Crystal record: Pt2Cu3 (R-3m)

The starting structure is that of Cu (Fm-3m), with 2/5 of the Cu replaced by Pt in one ordered arrangement.

PBEsol: plane-wave DFT (VASP), gave the structure
PET-MAD-S 1.6: machine-learned potential, relaxed for itself

Computing times, on virtual CPUs of a shared server
Method | k-points | One run
PBEsol (VASP) | 15×15×15 | 3.2 min on 2 CPUs
PET-MAD-S 1.6 | n/a | under 1 s on 1 CPU
One run is the wall time to compute the 5-atom cell from scratch, at fixed geometry with those k-points, plus any analysis of its bands, orbitals and charges, which differs between methods.

The density of states is a broadened average over interpolated bands, and can be 20% or more from the value at the Fermi level itself.

The crystal is trigonal (R-3m). Its primitive cell in POSCAR format:
Pt2Cu3
1.0
-2.6663 0 0
1.3332 -2.3091 0
1.3332 0.7697 10.6328
Cu Pt
3 2
Direct
0 0 0
0.2101 0.605 0.8151
0.7899 0.395 0.1849
0.4095 0.2048 0.6143
0.5905 0.7952 0.3857

Method | Formation energy (eV/atom) | Volume per atom (Å³) | Bulk modulus (GPa) | Density of states at E_F (states/eV per atom)
PBEsol | −0.047 | 13.09 | n/a | 0.46
PET-MAD-S 1.6 | −0.047 | 13.32 | 182 | n/a

It has no band gap in PBEsol, and the states at the Fermi level are mainly Pt d and Cu d.

At 0 K, PET-MAD-S 1.6 finds no imaginary vibration in a supercell of 80 atoms.